Relaxed structures: HgZn3Se2Te2

A uniaxial stress strained HgZn3Se2Te2 along [1-100]. Positive strain is tensile. Indices refer to the conventional cell of the ordered crystal (R3m). The atoms and the rest of the lattice relaxed, so that the only stress is the imposed one.

HgZn3Se2Te2 (R3m), relaxed in r2SCAN+D3(BJ) (our DFT code):
{"group": "R3m", "cell": {"a": 4.21, "c": 41.801}, "sites": [["Hg", "3a", 0, 0, 0.4954], ["Se", "3a", 0, 0, 0.4327], ["Se", "3a", 0, 0, 0.9393], ["Te", "3a", 0, 0, 0.1931], ["Te", "3a", 0, 0, 0.6866], ["Zn", "3a", 0, 0, 0.2558], ["Zn", "3a", 0, 0, 0.7495], ["Zn", "3a", 0, 0, 0.9976]]}

HgZn3Se2Te2 (R3m), relaxed in CAM-B3LYP+SOC (our DFT code):
{"group": "R3m", "cell": {"a": 4.262, "c": 42.096}, "sites": [["Hg", "3a", 0, 0, 0.4962], ["Se", "3a", 0, 0, 0.4336], ["Se", "3a", 0, 0, 0.939], ["Te", "3a", 0, 0, 0.1921], ["Te", "3a", 0, 0, 0.6866], ["Zn", "3a", 0, 0, 0.2551], ["Zn", "3a", 0, 0, 0.7497], ["Zn", "3a", 0, 0, 0.9977]]}

HgZn3Se2Te2 (R3m), relaxed in PBEsol+D3 (SIESTA):
{"group": "R3m", "cell": {"a": 4.202, "c": 41.605}, "sites": [["Hg", "3a", 0, 0, 0.4954], ["Se", "3a", 0, 0, 0.4328], ["Se", "3a", 0, 0, 0.9386], ["Te", "3a", 0, 0, 0.1929], ["Te", "3a", 0, 0, 0.6866], ["Zn", "3a", 0, 0, 0.2564], ["Zn", "3a", 0, 0, 0.75], ["Zn", "3a", 0, 0, 0.9972]]}

HgZn3Se2Te2 (R3m), -1% uniaxial strain along [1-100], relaxed in r2SCAN (our DFT code):
{"group": "Cm", "cell": {"a": 7.266, "b": 4.254, "c": 14.258, "beta": 100.13}, "sites": [["Hg", "2a", 0.0012, 0.5, 0.5138], ["Se", "2a", 0.062, 0, 0.1819], ["Se", "2a", 0.0684, 0.5, 0.7014], ["Te", "2a", 0.3058, 0.5, 0.4207], ["Te", "2a", 0.3142, 0, 0.9402], ["Zn", "2a", 0.0021, 0, 0.0074], ["Zn", "2a", 0.2452, 0.5, 0.2329], ["Zn", "2a", 0.2512, 0, 0.7517]]}

HgZn3Se2Te2 (R3m), -1% uniaxial strain along [1-100], relaxed in PBEsol (our DFT code):
{"group": "Cm", "cell": {"a": 7.214, "b": 4.226, "c": 14.15, "beta": 100.14}, "sites": [["Hg", "2a", 0.0017, 0.5, 0.5139], ["Se", "2a", 0.062, 0, 0.1824], ["Se", "2a", 0.0683, 0.5, 0.7013], ["Te", "2a", 0.3064, 0.5, 0.4209], ["Te", "2a", 0.314, 0, 0.9401], ["Zn", "2a", 0.0019, 0, 0.0075], ["Zn", "2a", 0.2448, 0.5, 0.2326], ["Zn", "2a", 0.2509, 0, 0.7514]]}

HgZn3Se2Te2 (R3m), -1% uniaxial strain along [1-100], relaxed in r2SCAN+D3(BJ) (our DFT code):
{"group": "Cm", "cell": {"a": 7.218, "b": 4.227, "c": 14.184, "beta": 100.15}, "sites": [["Hg", "2a", 0.5, 0, 0.5143], ["Se", "2a", 0.0626, 0, 0.182], ["Se", "2a", 0.0689, 0.5, 0.7017], ["Te", "2a", 0.3045, 0.5, 0.4203], ["Te", "2a", 0.3144, 0, 0.94], ["Zn", "2a", 0.0024, 0, 0.0075], ["Zn", "2a", 0.2456, 0.5, 0.2327], ["Zn", "2a", 0.2515, 0, 0.7516]]}

HgZn3Se2Te2 (R3m), -1% uniaxial strain along [1-100], relaxed in HSE06 (our DFT code):
{"group": "Cm", "cell": {"a": 7.305, "b": 4.276, "c": 14.276, "beta": 100.16}, "sites": [["Hg", "2a", 0.0015, 0.5, 0.5124], ["Se", "2a", 0.0621, 0, 0.1828], ["Se", "2a", 0.0676, 0.5, 0.6999], ["Te", "2a", 0.3068, 0.5, 0.4227], ["Te", "2a", 0.3139, 0, 0.9399], ["Zn", "2a", 0.002, 0, 0.0074], ["Zn", "2a", 0.2454, 0.5, 0.2342], ["Zn", "2a", 0.2506, 0, 0.7507]]}

HgZn3Se2Te2 (R3m), -1% uniaxial strain along [1-100], relaxed in CAM-B3LYP+SOC (our DFT code):
{"group": "Cm", "cell": {"a": 7.308, "b": 4.278, "c": 14.278, "beta": 100.14}, "sites": [["Hg", "2a", 0.0014, 0.5, 0.5117], ["Se", "2a", 0.0619, 0, 0.1827], ["Se", "2a", 0.0672, 0.5, 0.6992], ["Te", "2a", 0.3073, 0.5, 0.4235], ["Te", "2a", 0.3139, 0, 0.94], ["Zn", "2a", 0.0019, 0, 0.0071], ["Zn", "2a", 0.2457, 0.5, 0.235], ["Zn", "2a", 0.2507, 0, 0.7509]]}

HgZn3Se2Te2 (R3m), -1% uniaxial strain along [1-100], relaxed in PBEsol+D3 (SIESTA):
{"group": "Cm", "cell": {"a": 7.205, "b": 4.225, "c": 14.113, "beta": 100.13}, "sites": [["Hg", "2a", 0.4963, 0, 0.5141], ["Se", "2a", 0.0634, 0, 0.1839], ["Se", "2a", 0.0725, 0.5, 0.7013], ["Te", "2a", 0.3019, 0.5, 0.421], ["Te", "2a", 0.3146, 0, 0.9398], ["Zn", "2a", 0.0025, 0, 0.0086], ["Zn", "2a", 0.2446, 0.5, 0.2311], ["Zn", "2a", 0.2541, 0, 0.7501]]}

HgZn3Se2Te2 (R3m), +1% uniaxial strain along [1-100], relaxed in r2SCAN (our DFT code):
{"group": "Cm", "cell": {"a": 7.412, "b": 4.221, "c": 14.181, "beta": 99.72}, "sites": [["Hg", "2a", 0.0073, 0.5, 0.513], ["Se", "2a", 0.0597, 0, 0.1823], ["Se", "2a", 0.0661, 0.5, 0.7016], ["Te", "2a", 0.3079, 0.5, 0.4213], ["Te", "2a", 0.3129, 0, 0.9406], ["Zn", "2a", 0.0028, 0, 0.007], ["Zn", "2a", 0.2435, 0.5, 0.2328], ["Zn", "2a", 0.2498, 0, 0.7513]]}

HgZn3Se2Te2 (R3m), +1% uniaxial strain along [1-100], relaxed in PBEsol (our DFT code):
{"group": "Cm", "cell": {"a": 7.36, "b": 4.189, "c": 14.076, "beta": 99.71}, "sites": [["Hg", "2a", 0.0069, 0.5, 0.5132], ["Se", "2a", 0.06, 0, 0.1828], ["Se", "2a", 0.0661, 0.5, 0.7015], ["Te", "2a", 0.3075, 0.5, 0.4215], ["Te", "2a", 0.313, 0, 0.9405], ["Zn", "2a", 0.003, 0, 0.0071], ["Zn", "2a", 0.2437, 0.5, 0.2324], ["Zn", "2a", 0.2499, 0, 0.751]]}

HgZn3Se2Te2 (R3m), +1% uniaxial strain along [1-100], relaxed in r2SCAN+D3(BJ) (our DFT code):
{"group": "Cm", "cell": {"a": 7.364, "b": 4.193, "c": 14.106, "beta": 99.69}, "sites": [["Hg", "2a", 0.0077, 0.5, 0.5135], ["Se", "2a", 0.0596, 0, 0.1824], ["Se", "2a", 0.066, 0.5, 0.702], ["Te", "2a", 0.308, 0.5, 0.4209], ["Te", "2a", 0.3128, 0, 0.9404], ["Zn", "2a", 0.0028, 0, 0.0071], ["Zn", "2a", 0.2434, 0.5, 0.2325], ["Zn", "2a", 0.2497, 0, 0.7512]]}

HgZn3Se2Te2 (R3m), +1% uniaxial strain along [1-100], relaxed in HSE06 (our DFT code):
{"group": "Cm", "cell": {"a": 7.452, "b": 4.244, "c": 14.206, "beta": 99.76}, "sites": [["Hg", "2a", 0.0062, 0.5, 0.5117], ["Se", "2a", 0.0601, 0, 0.1833], ["Se", "2a", 0.0659, 0.5, 0.7002], ["Te", "2a", 0.3082, 0.5, 0.4233], ["Te", "2a", 0.3129, 0, 0.9403], ["Zn", "2a", 0.0029, 0, 0.0071], ["Zn", "2a", 0.2441, 0.5, 0.2339], ["Zn", "2a", 0.2497, 0, 0.7504]]}

HgZn3Se2Te2 (R3m), +1% uniaxial strain along [1-100], relaxed in CAM-B3LYP+SOC (our DFT code):
{"group": "Cm", "cell": {"a": 7.456, "b": 4.248, "c": 14.21, "beta": 99.79}, "sites": [["Hg", "2a", 0.0059, 0.5, 0.511], ["Se", "2a", 0.0602, 0, 0.1831], ["Se", "2a", 0.0658, 0.5, 0.6994], ["Te", "2a", 0.3084, 0.5, 0.424], ["Te", "2a", 0.313, 0, 0.9404], ["Zn", "2a", 0.0028, 0, 0.0067], ["Zn", "2a", 0.2443, 0.5, 0.2348], ["Zn", "2a", 0.2497, 0, 0.7506]]}

HgZn3Se2Te2 (R3m), +1% uniaxial strain along [1-100], relaxed in PBEsol+D3 (SIESTA):
{"group": "Cm", "cell": {"a": 7.35, "b": 4.18, "c": 14.038, "beta": 99.73}, "sites": [["Hg", "2a", 0.0092, 0.5, 0.5135], ["Se", "2a", 0.0603, 0, 0.1844], ["Se", "2a", 0.0641, 0.5, 0.7017], ["Te", "2a", 0.3092, 0.5, 0.4215], ["Te", "2a", 0.3125, 0, 0.9402], ["Zn", "2a", 0.0034, 0, 0.0084], ["Zn", "2a", 0.2435, 0.5, 0.2307], ["Zn", "2a", 0.2478, 0, 0.7496]]}

HgZn3Se2Te2 (R3m), +2% uniaxial strain along [1-100], relaxed in r2SCAN (our DFT code):
{"group": "Cm", "cell": {"a": 7.486, "b": 4.205, "c": 14.145, "beta": 99.55}, "sites": [["Hg", "2a", 0.0099, 0.5, 0.5126], ["Se", "2a", 0.0588, 0, 0.1826], ["Se", "2a", 0.0652, 0.5, 0.7018], ["Te", "2a", 0.3087, 0.5, 0.4216], ["Te", "2a", 0.3124, 0, 0.9408], ["Zn", "2a", 0.0033, 0, 0.0068], ["Zn", "2a", 0.2428, 0.5, 0.2326], ["Zn", "2a", 0.249, 0, 0.7512]]}

HgZn3Se2Te2 (R3m), +2% uniaxial strain along [1-100], relaxed in PBEsol (our DFT code):
{"group": "Cm", "cell": {"a": 7.433, "b": 4.173, "c": 14.037, "beta": 99.53}, "sites": [["Hg", "2a", 0.0089, 0.5, 0.5128], ["Se", "2a", 0.0592, 0, 0.183], ["Se", "2a", 0.0652, 0.5, 0.7017], ["Te", "2a", 0.308, 0.5, 0.4218], ["Te", "2a", 0.3125, 0, 0.9407], ["Zn", "2a", 0.0036, 0, 0.0069], ["Zn", "2a", 0.2433, 0.5, 0.2323], ["Zn", "2a", 0.2494, 0, 0.7508]]}

HgZn3Se2Te2 (R3m), +2% uniaxial strain along [1-100], relaxed in r2SCAN+D3(BJ) (our DFT code):
{"group": "Cm", "cell": {"a": 7.437, "b": 4.178, "c": 14.068, "beta": 99.52}, "sites": [["Hg", "2a", 0.0105, 0.5, 0.5131], ["Se", "2a", 0.0586, 0, 0.1827], ["Se", "2a", 0.0649, 0.5, 0.7021], ["Te", "2a", 0.309, 0.5, 0.4212], ["Te", "2a", 0.3122, 0, 0.9407], ["Zn", "2a", 0.0032, 0, 0.0069], ["Zn", "2a", 0.2427, 0.5, 0.2324], ["Zn", "2a", 0.2488, 0, 0.751]]}

HgZn3Se2Te2 (R3m), +2% uniaxial strain along [1-100], relaxed in HSE06 (our DFT code):
{"group": "Cm", "cell": {"a": 7.526, "b": 4.23, "c": 14.166, "beta": 99.62}, "sites": [["Hg", "2a", 0.0081, 0.5, 0.5112], ["Se", "2a", 0.0594, 0, 0.1835], ["Se", "2a", 0.0653, 0.5, 0.7003], ["Te", "2a", 0.3086, 0.5, 0.4236], ["Te", "2a", 0.3125, 0, 0.9405], ["Zn", "2a", 0.0034, 0, 0.0069], ["Zn", "2a", 0.2435, 0.5, 0.2339], ["Zn", "2a", 0.2491, 0, 0.7502]]}

HgZn3Se2Te2 (R3m), +2% uniaxial strain along [1-100], relaxed in CAM-B3LYP+SOC (our DFT code):
{"group": "Cm", "cell": {"a": 7.53, "b": 4.234, "c": 14.175, "beta": 99.67}, "sites": [["Hg", "2a", 0.0078, 0.5, 0.5105], ["Se", "2a", 0.0596, 0, 0.1833], ["Se", "2a", 0.0652, 0.5, 0.6995], ["Te", "2a", 0.3088, 0.5, 0.4243], ["Te", "2a", 0.3127, 0, 0.9406], ["Zn", "2a", 0.0034, 0, 0.0066], ["Zn", "2a", 0.2435, 0.5, 0.2348], ["Zn", "2a", 0.2489, 0, 0.7505]]}

HgZn3Se2Te2 (R3m), +2% uniaxial strain along [1-100], relaxed in PBEsol+D3 (SIESTA):
{"group": "Cm", "cell": {"a": 7.423, "b": 4.161, "c": 13.993, "beta": 99.55}, "sites": [["Hg", "2a", 0.0121, 0.5, 0.5131], ["Se", "2a", 0.0593, 0, 0.1847], ["Se", "2a", 0.0622, 0.5, 0.702], ["Te", "2a", 0.3104, 0.5, 0.4218], ["Te", "2a", 0.3119, 0, 0.9405], ["Zn", "2a", 0.004, 0, 0.0081], ["Zn", "2a", 0.2434, 0.5, 0.2305], ["Zn", "2a", 0.2467, 0, 0.7493]]}

HgZn3Se2Te2 (R3m), +2% uniaxial strain along [1-100], other dimensions held, relaxed in r2SCAN (our DFT code):
{"group": "Cm", "cell": {"a": 7.486, "b": 4.237, "c": 14.226, "beta": 100.1}, "sites": [["Hg", "2a", 0.0084, 0.5, 0.5124], ["Se", "2a", 0.06, 0, 0.1824], ["Se", "2a", 0.0651, 0.5, 0.7015], ["Te", "2a", 0.3077, 0.5, 0.4218], ["Te", "2a", 0.3124, 0, 0.9408], ["Zn", "2a", 0.0032, 0, 0.0068], ["Zn", "2a", 0.2442, 0.5, 0.2329], ["Zn", "2a", 0.2491, 0, 0.7513]]}

HgZn3Se2Te2 (R3m), +2% uniaxial strain along [1-100], other dimensions held, relaxed in PBEsol (our DFT code):
{"group": "Cm", "cell": {"a": 7.432, "b": 4.207, "c": 14.121, "beta": 100.1}, "sites": [["Hg", "2a", 0.0076, 0.5, 0.5125], ["Se", "2a", 0.0603, 0, 0.1829], ["Se", "2a", 0.0652, 0.5, 0.7014], ["Te", "2a", 0.3069, 0.5, 0.422], ["Te", "2a", 0.3125, 0, 0.9408], ["Zn", "2a", 0.0035, 0, 0.0069], ["Zn", "2a", 0.2445, 0.5, 0.2326], ["Zn", "2a", 0.2495, 0, 0.7509]]}

HgZn3Se2Te2 (R3m), +2% uniaxial strain along [1-100], other dimensions held, relaxed in r2SCAN+D3(BJ) (our DFT code):
{"group": "Cm", "cell": {"a": 7.437, "b": 4.209, "c": 14.153, "beta": 100.09}, "sites": [["Hg", "2a", 0.0088, 0.5, 0.5128], ["Se", "2a", 0.0599, 0, 0.1825], ["Se", "2a", 0.0649, 0.5, 0.7018], ["Te", "2a", 0.3077, 0.5, 0.4214], ["Te", "2a", 0.3122, 0, 0.9407], ["Zn", "2a", 0.0032, 0, 0.0069], ["Zn", "2a", 0.2443, 0.5, 0.2326], ["Zn", "2a", 0.249, 0, 0.7511]]}

HgZn3Se2Te2 (R3m), +2% uniaxial strain along [1-100], other dimensions held, relaxed in HSE06 (our DFT code):
{"group": "Cm", "cell": {"a": 7.526, "b": 4.26, "c": 14.254, "beta": 100.14}, "sites": [["Hg", "2a", 0.0073, 0.5, 0.5111], ["Se", "2a", 0.0602, 0, 0.1833], ["Se", "2a", 0.0652, 0.5, 0.7], ["Te", "2a", 0.308, 0.5, 0.4237], ["Te", "2a", 0.3124, 0, 0.9405], ["Zn", "2a", 0.0033, 0, 0.0069], ["Zn", "2a", 0.2444, 0.5, 0.2342], ["Zn", "2a", 0.2492, 0, 0.7503]]}

HgZn3Se2Te2 (R3m), +2% uniaxial strain along [1-100], other dimensions held, relaxed in CAM-B3LYP+SOC (our DFT code):
{"group": "Cm", "cell": {"a": 7.53, "b": 4.262, "c": 14.255, "beta": 100.14}, "sites": [["Hg", "2a", 0.007, 0.5, 0.5103], ["Se", "2a", 0.0603, 0, 0.1832], ["Se", "2a", 0.0652, 0.5, 0.6991], ["Te", "2a", 0.3083, 0.5, 0.4245], ["Te", "2a", 0.3126, 0, 0.9406], ["Zn", "2a", 0.0032, 0, 0.0066], ["Zn", "2a", 0.2444, 0.5, 0.2351], ["Zn", "2a", 0.249, 0, 0.7506]]}

HgZn3Se2Te2 (R3m), +2% uniaxial strain along [1-100], other dimensions held, relaxed in PBEsol+D3 (SIESTA):
{"group": "Cm", "cell": {"a": 7.423, "b": 4.202, "c": 14.087, "beta": 100.12}, "sites": [["Hg", "2a", 0.0115, 0.5, 0.5127], ["Se", "2a", 0.0605, 0, 0.1846], ["Se", "2a", 0.0623, 0.5, 0.7014], ["Te", "2a", 0.31, 0.5, 0.4222], ["Te", "2a", 0.3116, 0, 0.9406], ["Zn", "2a", 0.0035, 0, 0.0082], ["Zn", "2a", 0.2442, 0.5, 0.2309], ["Zn", "2a", 0.2464, 0, 0.7494]]}
